Relaxed structures: BaAgI3

One point defect at a time was put into BaAgI3: I vacancy (next to 2 Ag); I vacancy (next to 1 Ag); Ba vacancy. The perfect cell has 30 atoms. Its lattice was held, and the atoms relaxed.

BaAgI3 (C2/m), relaxed in PBEsol:
{"group": "C2/m", "cell": {"a": 14.706, "b": 10.451, "c": 5.079, "beta": 90.21}, "sites": [["Ag", "4g", 0, 0.1916, 0], ["Ba", "4i", 0.2393, 0.5, 0.7671], ["I", "4i", 0.1033, 0, 0.7341], ["I", "8j", 0.1437, 0.3064, 0.2587]]}

A neutral I vacancy (next to 2 Ag) in BaAgI3 (C2/m), 30-atom cell, spin-polarized, relaxed in PBEsol:
29
Lattice="-7.3903 -5.2257 5.0509 7.3903 -5.2257 -5.0509 7.2781 5.2257 10.1852" pbc="T T T"
I 5.953 -5.226 -3.774
Ba 3.628 -5.226 -1.227
Ag 6.66 -2.247 1.131
I 5.972 -5.226 1.247
I 9.477 -2.11 1.182
I 2.165 -7.297 1.275
I 2.165 -3.154 1.275
I -2.06 -7.302 3.627
I -2.06 -3.15 3.627
I 5.208 -1.991 3.74
Ba 3.543 -5.226 3.769
Ba 10.858 0 3.818
Ag 7.333 -3.201 5.084
Ba -3.467 -5.226 6.005
I 2.087 -3.116 6.232
Ag -0.73 -2.978 6.182
I 5.787 -5.226 6.343
I 9.468 -2.001 6.339
I 9.468 2.001 6.339
Ba 3.854 0 6.358
I -2.182 -3.234 8.791
I 5.226 -2.029 8.803
I 1.496 0 8.815
I 5.226 2.029 8.803
Ag 7.342 -3.227 10.106
Ag -0.057 -2.024 10.135
Ag 7.342 3.227 10.106
Ba 3.842 0 11.351
I 1.414 0 13.749

A neutral Ba vacancy in BaAgI3 (C2/m), 30-atom cell, spin-polarized, relaxed in PBEsol:
29
Lattice="-7.3903 -5.2257 5.0509 7.3903 -5.2257 -5.0509 7.2781 5.2257 10.1852" pbc="T T T"
I 5.82 -5.226 -3.846
Ba 3.605 -5.226 -1.219
Ag 7.42 -3.322 -0.197
I 1.735 -6.871 1.341
I 5.863 -5.226 1.341
I 1.735 -3.58 1.341
I 9.416 -2.047 1.288
I 1.588 0 3.498
I -2.145 -7.356 3.676
I -2.145 -3.095 3.676
I 5.226 -2.042 3.803
Ba 10.669 0 3.932
Ba 3.781 -5.226 4.067
I -5.396 -5.226 4.298
Ag 0.03 -1.904 4.854
Ag 7.233 -3.248 5.148
Ba 3.746 0 6.203
I 2.025 -3.178 6.339
I 9.344 -2.05 6.489
I 9.344 2.05 6.489
I 5.939 -5.226 6.766
I -2.164 -3.184 8.853
I 5.162 -2.019 8.901
I 1.456 0 8.87
I 5.162 2.019 8.901
Ag 7.363 -3.3 10.031
Ag 7.363 3.3 10.031
Ag -0.158 -1.978 10.199
Ba 3.721 0 11.457
